Monoclinic VTiSi4 from first principles

VTiSi4 was derived from HfTiSi4 (C2/m; itself made from TiSi2 by substitution) by replacing Hf by V.

PBEsol: plane-wave DFT, gave the structure
PET-MAD-S 1.6: machine-learned potential, relaxed for itself
r2SCAN: meta-GGA DFT, relaxed for itself

Computing times, on virtual CPUs of a shared Intel Xeon (Granite Rapids) server
Method | k-points | One run
PBEsol | 9×5×9 | 97 s on 2 CPUs
r2SCAN | 9×5×9 | 3 min on 2 CPUs
PET-MAD-S 1.6 | n/a | under 1 s on 1 CPU
One run is the wall time to compute the 12-atom cell from scratch, at fixed geometry with those k-points, plus any analysis of its bands, orbitals and charges, which differs between methods.

The density of states is a broadened average over interpolated bands, and can be 20% or more from the value at the Fermi level itself.

The crystal is monoclinic (C2/m). Its primitive cell in fractional coordinates:
a, b, c = 3.453, 7.077, 7.631 Å; α, β, γ = 117.66°, 103.08°, 90°
Si 0.5603 0.4309 0.1205
Si 0.4397 0.5691 0.8795
Si 0.2491 0.1252 0.4983
Si 0.7509 0.8748 0.5017
Si 0.563 0.9429 0.126
Si 0.437 0.0571 0.874
Si 0.2486 0.6228 0.4973
Si 0.7514 0.3772 0.5027
Ti 0.8985 0.2729 0.7969
Ti 0.1015 0.7271 0.2031
V 0.8936 0.7688 0.7873
V 0.1064 0.2312 0.2127

Property | Method and value
Formation energy (eV/atom) | PBEsol gives −0.525, PET-MAD-S 1.6 gives −0.431, r2SCAN gives −0.404
Volume per atom (Å³) | PBEsol gives 13.31, PET-MAD-S 1.6 gives 13.36, r2SCAN gives 13.49
Bulk modulus (GPa) | PET-MAD-S 1.6 gives 144
Density of states within 0.4 eV of E_F (states/eV per atom) | PBEsol gives 0.45, r2SCAN gives 0.40

It has no band gap in PBEsol, and the states at the Fermi level are mainly V d and Ti d.

At 0 K, PET-MAD-S 1.6 finds no imaginary vibration in a supercell of 48 atoms.